Computed properties of Fe6GaSi (P4/mmm)

The starting structure is a calculated one from the Open Quantum Materials Database.

How was it computed?
Structure relaxed by PBEsol in our DFT code. Also run on that structure: r2SCAN (GPAW) and HLE17 (VASP). Relaxed separately: the machine-learned potential PET-OMat-S.

Computing times, on virtual CPUs of a shared AMD EPYC server
Method | k-points | One run
PBEsol (our DFT code) | 10×10×7 | 92 s on 1 CPU
r2SCAN (GPAW) | 10×10×7 | not given
HLE17 (VASP) | 10×10×7 | not given
HSE06 (our DFT code) | 10×10×7 | 67 s on 16 CPUs
PET-OMat-S | n/a | under 1 s on 1 CPU
PBEsol+DMFT (w2dynamics) | 10×10×6 | not given
One run is the wall time to compute the 8-atom cell from scratch, at fixed geometry with those k-points, plus any analysis of its bands, orbitals and charges, which differs between methods. DMFT's k-points and times are for primitive cells, which can have fewer atoms, and one run covers its bands and all the iterations of its loop.

HLE17 is the meta-GGA TPSS with its exchange raised by a quarter and its correlation halved, for band gaps. The density of states is a broadened average over interpolated bands, and can be 20% or more from the value at the Fermi level itself. Bulk Fe6GaSi was computed with parallel spins. At its relaxed geometry under PBEsol, one antiparallel start ends about 35 meV per magnetic atom higher, and no other order was tried.

Where are the atoms?
The crystal is tetragonal (P4/mmm). Its primitive cell in fractional coordinates:
a, b, c = 3.955, 3.955, 5.609 Å; α, β, γ = 90°, 90°, 90°
Si 0.5 0.5 0
Fe 0 0 0
Fe 0.5 0.5 0.5
Fe 0 0.5 0.2407
Fe 0 0.5 0.7593
Fe 0.5 0 0.2407
Fe 0.5 0 0.7593
Ga 0 0 0.5

What is known of its stability?
At 0 K, PBEsol finds no imaginary vibration at the zone centre.

What does the calculation predict?
Property | Method and value
Formation energy (eV/atom) | PBEsol gives −0.248, PET-OMat-S gives −0.191
Bulk modulus (GPa) | PBEsol gives 214, PET-OMat-S gives 152
Density of states within 0.4 eV of E_F (states/eV per atom) | PBEsol gives 0.96, r2SCAN gives 0.71, HLE17 gives 0.78
Shear modulus (GPa) | PBEsol gives 93, PET-OMat-S gives 65

The hybrid HSE06 in our DFT code disagrees on the density of states within 0.4 eV of E_F, giving 0.39 states/eV per atom.